Relaxed structures: Hf5Si3

In Hf5Si3, one Hf atom in 20 (15-fold site) was replaced by Ca, In or Sb. All runs used one cell of 32 atoms, in which the atoms and the lattice relaxed.

Ca substituting for Hf (15-fold site) in Hf5Si3 (P63/mcm), 1 in 20, relaxed in r2SCAN:
{"group": "Amm2", "cell": {"a": 11.055, "b": 13.698, "c": 7.862}, "sites": [["Ca", "2b", 0.5, 0, 0.2361], ["Hf", "2a", 0, 0, 0.2526], ["Hf", "4c", 0.2504, 0, 0.7508], ["Hf", "4d", 0, 0.1263, 0.8733], ["Hf", "4e", 0.5, 0.1277, 0.872], ["Hf", "8f", 0.1243, 0.167, 0.5006], ["Hf", "8f", 0.2437, 0.1269, 0.1261], ["Hf", "8f", 0.3737, 0.1657, 0.5013], ["Si", "2a", 0, 0, 0.6088], ["Si", "2b", 0.5, 0, 0.6138], ["Si", "4c", 0.243, 0, 0.3912], ["Si", "4d", 0, 0.1951, 0.1958], ["Si", "4e", 0.5, 0.2002, 0.1958], ["Si", "8f", 0.2503, 0.1951, 0.8046]]}

Ca substituting for Hf (15-fold site) in Hf5Si3 (P63/mcm), 1 in 20, relaxed in PBEsol:
{"group": "Amm2", "cell": {"a": 10.968, "b": 13.615, "c": 7.819}, "sites": [["Ca", "2b", 0.5, 0, 0.2363], ["Hf", "2a", 0, 0, 0.2516], ["Hf", "4c", 0.2501, 0, 0.7515], ["Hf", "4d", 0, 0.1259, 0.8737], ["Hf", "4e", 0.5, 0.127, 0.8726], ["Hf", "8f", 0.1244, 0.167, 0.5006], ["Hf", "8f", 0.2441, 0.1265, 0.1257], ["Hf", "8f", 0.3738, 0.1658, 0.5011], ["Si", "2a", 0, 0, 0.608], ["Si", "2b", 0.5, 0, 0.6124], ["Si", "4c", 0.2435, 0, 0.3923], ["Si", "4d", 0, 0.1955, 0.1961], ["Si", "4e", 0.5, 0.2005, 0.1963], ["Si", "8f", 0.2503, 0.1955, 0.8043]]}

Ca substituting for Hf (15-fold site) in Hf5Si3 (P63/mcm), 1 in 20, relaxed in HSE06:
{"group": "Amm2", "cell": {"a": 11.082, "b": 13.706, "c": 7.874}, "sites": [["Ca", "2b", 0.5, 0, 0.2369], ["Hf", "2a", 0, 0, 0.2533], ["Hf", "4c", 0.2502, 0, 0.7503], ["Hf", "4d", 0, 0.1263, 0.8731], ["Hf", "4e", 0.5, 0.1274, 0.872], ["Hf", "8f", 0.1243, 0.167, 0.5006], ["Hf", "8f", 0.2435, 0.1269, 0.1261], ["Hf", "8f", 0.3736, 0.1658, 0.5013], ["Si", "2a", 0, 0, 0.6086], ["Si", "2b", 0.5, 0, 0.613], ["Si", "4c", 0.243, 0, 0.3915], ["Si", "4d", 0, 0.1951, 0.1958], ["Si", "4e", 0.5, 0.2003, 0.1962], ["Si", "8f", 0.2503, 0.1952, 0.8045]]}

In substituting for Hf (15-fold site) in Hf5Si3 (P63/mcm), 1 in 20, relaxed in r2SCAN:
{"group": "Amm2", "cell": {"a": 11.015, "b": 13.579, "c": 7.864}, "sites": [["Hf", "2b", 0.5, 0, 0.253], ["Hf", "4c", 0.2499, 0, 0.7457], ["Hf", "4d", 0, 0.1251, 0.8773], ["Hf", "4e", 0.5, 0.1257, 0.8732], ["Hf", "8f", 0.1257, 0.1646, 0.5006], ["Hf", "8f", 0.254, 0.1256, 0.1267], ["Hf", "8f", 0.3747, 0.1682, 0.5002], ["In", "2a", 0, 0, 0.2303], ["Si", "2a", 0, 0, 0.6153], ["Si", "2b", 0.5, 0, 0.6057], ["Si", "4c", 0.2613, 0, 0.3946], ["Si", "4d", 0, 0.2024, 0.1977], ["Si", "4e", 0.5, 0.195, 0.1955], ["Si", "8f", 0.2489, 0.1949, 0.8045]]}

In substituting for Hf (15-fold site) in Hf5Si3 (P63/mcm), 1 in 20, relaxed in PBEsol:
{"group": "Amm2", "cell": {"a": 10.931, "b": 13.504, "c": 7.82}, "sites": [["Hf", "2a", 0, 0, 0.2516], ["Hf", "4c", 0.2498, 0, 0.7464], ["Hf", "4d", 0, 0.1253, 0.8734], ["Hf", "4e", 0.5, 0.1242, 0.8785], ["Hf", "8f", 0.1253, 0.1682, 0.5001], ["Hf", "8f", 0.2463, 0.1251, 0.126], ["Hf", "8f", 0.3743, 0.1647, 0.5005], ["In", "2b", 0.5, 0, 0.2324], ["Si", "2a", 0, 0, 0.6048], ["Si", "2b", 0.5, 0, 0.6145], ["Si", "4c", 0.2392, 0, 0.3955], ["Si", "4d", 0, 0.1954, 0.1956], ["Si", "4e", 0.5, 0.2031, 0.1981], ["Si", "8f", 0.2512, 0.1954, 0.8039]]}

In substituting for Hf (15-fold site) in Hf5Si3 (P63/mcm), 1 in 20, relaxed in HSE06:
{"group": "Amm2", "cell": {"a": 11.045, "b": 13.594, "c": 7.873}, "sites": [["Hf", "2b", 0.5, 0, 0.2535], ["Hf", "4c", 0.2499, 0, 0.7454], ["Hf", "4d", 0, 0.125, 0.8771], ["Hf", "4e", 0.5, 0.1259, 0.8729], ["Hf", "8f", 0.1257, 0.1648, 0.5006], ["Hf", "8f", 0.2545, 0.1258, 0.1267], ["Hf", "8f", 0.3746, 0.1681, 0.5001], ["In", "2a", 0, 0, 0.2326], ["Si", "2a", 0, 0, 0.6146], ["Si", "2b", 0.5, 0, 0.6055], ["Si", "4c", 0.261, 0, 0.3947], ["Si", "4d", 0, 0.2026, 0.1977], ["Si", "4e", 0.5, 0.1951, 0.1955], ["Si", "8f", 0.2489, 0.1949, 0.8043]]}

Sb substituting for Hf (15-fold site) in Hf5Si3 (P63/mcm), 1 in 20, relaxed in r2SCAN:
{"group": "Amm2", "cell": {"a": 11.025, "b": 13.624, "c": 7.862}, "sites": [["Hf", "2a", 0, 0, 0.2503], ["Hf", "4c", 0.2515, 0, 0.7449], ["Hf", "4d", 0, 0.1253, 0.8716], ["Hf", "4e", 0.5, 0.1241, 0.884], ["Hf", "8f", 0.1256, 0.1695, 0.4993], ["Hf", "8f", 0.2452, 0.1259, 0.1254], ["Hf", "8f", 0.3742, 0.1611, 0.4985], ["Sb", "2b", 0.5, 0, 0.2375], ["Si", "2a", 0, 0, 0.6033], ["Si", "2b", 0.5, 0, 0.6276], ["Si", "4c", 0.2327, 0, 0.3951], ["Si", "4d", 0, 0.1948, 0.1942], ["Si", "4e", 0.5, 0.2081, 0.1972], ["Si", "8f", 0.2538, 0.1951, 0.8036]]}

Sb substituting for Hf (15-fold site) in Hf5Si3 (P63/mcm), 1 in 20, relaxed in PBEsol:
{"group": "Amm2", "cell": {"a": 10.938, "b": 13.554, "c": 7.817}, "sites": [["Hf", "2a", 0, 0, 0.2489], ["Hf", "4c", 0.2513, 0, 0.7456], ["Hf", "4d", 0, 0.1251, 0.8719], ["Hf", "4e", 0.5, 0.1229, 0.8851], ["Hf", "8f", 0.1256, 0.1693, 0.4991], ["Hf", "8f", 0.2453, 0.1256, 0.1248], ["Hf", "8f", 0.3742, 0.1615, 0.4984], ["Sb", "2b", 0.5, 0, 0.2404], ["Si", "2a", 0, 0, 0.6026], ["Si", "2b", 0.5, 0, 0.6255], ["Si", "4c", 0.2341, 0, 0.3953], ["Si", "4d", 0, 0.1952, 0.1944], ["Si", "4e", 0.5, 0.2086, 0.1981], ["Si", "8f", 0.2538, 0.1956, 0.803]]}

Sb substituting for Hf (15-fold site) in Hf5Si3 (P63/mcm), 1 in 20, relaxed in r2SCAN+SOC:
{"group": "Amm2", "cell": {"a": 11.022, "b": 13.608, "c": 7.854}, "sites": [["Hf", "2a", 0, 0, 0.2503], ["Hf", "4c", 0.2514, 0, 0.7448], ["Hf", "4d", 0, 0.1253, 0.8717], ["Hf", "4e", 0.5, 0.1242, 0.8841], ["Hf", "8f", 0.1256, 0.1695, 0.4994], ["Hf", "8f", 0.2453, 0.1259, 0.1254], ["Hf", "8f", 0.3742, 0.1611, 0.4984], ["Sb", "2b", 0.5, 0, 0.2365], ["Si", "2a", 0, 0, 0.6032], ["Si", "2b", 0.5, 0, 0.6278], ["Si", "4c", 0.2324, 0, 0.3952], ["Si", "4d", 0, 0.1948, 0.1944], ["Si", "4e", 0.5, 0.2083, 0.1973], ["Si", "8f", 0.2537, 0.1951, 0.8036]]}

Sb substituting for Hf (15-fold site) in Hf5Si3 (P63/mcm), 1 in 20, relaxed in HSE06:
{"group": "Amm2", "cell": {"a": 11.054, "b": 13.64, "c": 7.873}, "sites": [["Hf", "2a", 0, 0, 0.2511], ["Hf", "4c", 0.2517, 0, 0.7444], ["Hf", "4d", 0, 0.1254, 0.8713], ["Hf", "4e", 0.5, 0.1238, 0.8844], ["Hf", "8f", 0.1257, 0.1694, 0.499], ["Hf", "8f", 0.2449, 0.1261, 0.1251], ["Hf", "8f", 0.3743, 0.1613, 0.4985], ["Sb", "2b", 0.5, 0, 0.2417], ["Si", "2a", 0, 0, 0.6032], ["Si", "2b", 0.5, 0, 0.6271], ["Si", "4c", 0.2338, 0, 0.3948], ["Si", "4d", 0, 0.1948, 0.1941], ["Si", "4e", 0.5, 0.2083, 0.1975], ["Si", "8f", 0.2539, 0.1951, 0.8033]]}

Sb substituting for Hf (15-fold site) in Hf5Si3 (P63/mcm), 1 in 20, relaxed in HISS:
{"group": "Amm2", "cell": {"a": 11.03, "b": 13.594, "c": 7.852}, "sites": [["Hf", "2b", 0.5, 0, 0.2511], ["Hf", "4c", 0.2481, 0, 0.7443], ["Hf", "4d", 0, 0.124, 0.8839], ["Hf", "4e", 0.5, 0.1254, 0.8712], ["Hf", "8f", 0.1257, 0.1613, 0.4986], ["Hf", "8f", 0.2546, 0.126, 0.1252], ["Hf", "8f", 0.3742, 0.1695, 0.499], ["Sb", "2a", 0, 0, 0.2422], ["Si", "2a", 0, 0, 0.6269], ["Si", "2b", 0.5, 0, 0.6027], ["Si", "4c", 0.2667, 0, 0.3953], ["Si", "4d", 0, 0.2081, 0.1974], ["Si", "4e", 0.5, 0.1949, 0.1942], ["Si", "8f", 0.2463, 0.1951, 0.8033]]}
